Orthorhombic Li8SnPbO8 from first principles

This crystal was derived from Li4GeO4 (Cmcm) by replacing 50% of the Ge by Sn in an ordered pattern, then replacing Ge by Pb.

VASP relaxed the cell in HSE06, with PBE PAW potentials (Li_sv, O, Sn_d, Pb_d), a 520 eV cutoff, Gaussian smearing of 0.02 eV, 25% exact exchange screened at 0.2 1/Å, and energies, forces and stresses corrected to twice the k-points along each axis by r2SCAN's change. That geometry also served for G0W0@r2SCAN (VASP).

Computing times, on virtual CPUs of a shared AMD EPYC server
Method | k-points | One run
HSE06 (VASP) | 3×3×3 | 10 min on 16 CPUs
r2SCAN (VASP) | 4×4×4 | 3.2 min on 4 CPUs
mBJ (VASP) | 4×4×4 | 6.3 min on 1 CPU
rMGGAC (VASP) | 4×4×4 | 33 min on 4 CPUs
DD-RSH-CAM (VASP) | 3×3×2 | 4.1 min on 16 CPUs
G0W0@r2SCAN (VASP) | 3×3×2 | 19 min on 16 CPUs
evGW0@PBEsol (VASP) | 2×2×2 | 12 min on 16 CPUs
G0W0+BSE (VASP) | 4×4×4 | 29 min on 16 CPUs
One run is the wall time to compute the 18-atom cell from scratch, at fixed geometry with those k-points, plus any analysis of its bands, orbitals and charges, which differs between methods. One run of DD-RSH-CAM (VASP) leaves out the run for its permittivity. Semilocal runs correct the energies, forces and stresses of HSE06 (VASP) for a coarse k-mesh, and a single run's time leaves them out. The time of a method with +BSE in its name includes its semilocal bands and screening, but not the run whose gap it borrows.

The G0W0@r2SCAN gap is rough, as its basis and k-mesh aren't fully converged. Spin-orbit coupling is left out of the properties listed below, though the crystal holds Pb. The HSE06 k-mesh is coarse, which can put its gap about 0.05 eV off.

The crystal is orthorhombic (Amm2). Its primitive cell in POSCAR format:
Li8SnPbO8
1.0
4.108 3.6317 0
4.108 -3.6317 0
0 0 -6.4371
Li O Sn Pb
8 8 1 1
Direct
0.8851 0.4055 0.75
0.1133 0.5991 0.25
0.8455 0.8438 0.9959
0.1562 0.1545 0.5041
0.1562 0.1545 0.9959
0.8455 0.8438 0.5041
0.4009 0.8867 0.25
0.5945 0.1149 0.75
0.7389 0.7052 0.25
0.2682 0.311 0.75
0.7983 0.2017 0.9789
0.208 0.792 0.4907
0.7983 0.2017 0.5211
0.208 0.792 0.0093
0.2948 0.2611 0.25
0.689 0.7318 0.75
0.3504 0.6496 0.75
0.6489 0.3511 0.25

Property | HSE06 | G0W0@r2SCAN
Band gap (eV) | 3.58 | 4.14
Formation energy (eV/atom) | −1.797 | n/a
Volume per atom (Å³) | 10.67 | n/a
Harmonic-mean electron mass (m_e) | 0.583 | n/a

In HSE06 the gap is direct; the valence edge is mainly O p. The self-consistent evGW0@PBEsol in the program VASP gives a band gap of 4.15 eV. PBEsol in the program VASP disagrees on the band gap, giving 1.86 eV. mBJ in the program VASP disagrees on the harmonic-mean electron mass, giving 0.823 m_e. Excitons were added by the Bethe-Salpeter equation (G0W0+BSE, in VASP), on r2SCAN bands moved rigidly to the gap of G0W0@r2SCAN. In tests, such excitons' binding energies lay 10 to 90% above those of published calculations. The ions are held still. In a polar crystal their screening weakens the real binding, at times severalfold if it is well under 1 eV. The equation's k-mesh and limited bands can put its refractive index 5% off, or 10% near the absorption edge. Too narrow a borrowed gap puts the excitons too low by as much, and an index too high. In G0W0+BSE, the lowest direct exciton's binding energy is 1.15 eV, the lowest bright exciton's energy is 3.09 eV and the mean refractive index at 589 nm is 1.93. The binding energy counts from the smallest direct gap, and that exciton is dark or weak.

At 0 K, the machine-learned potential MACE-MPA-0 finds no imaginary vibration at the zone centre.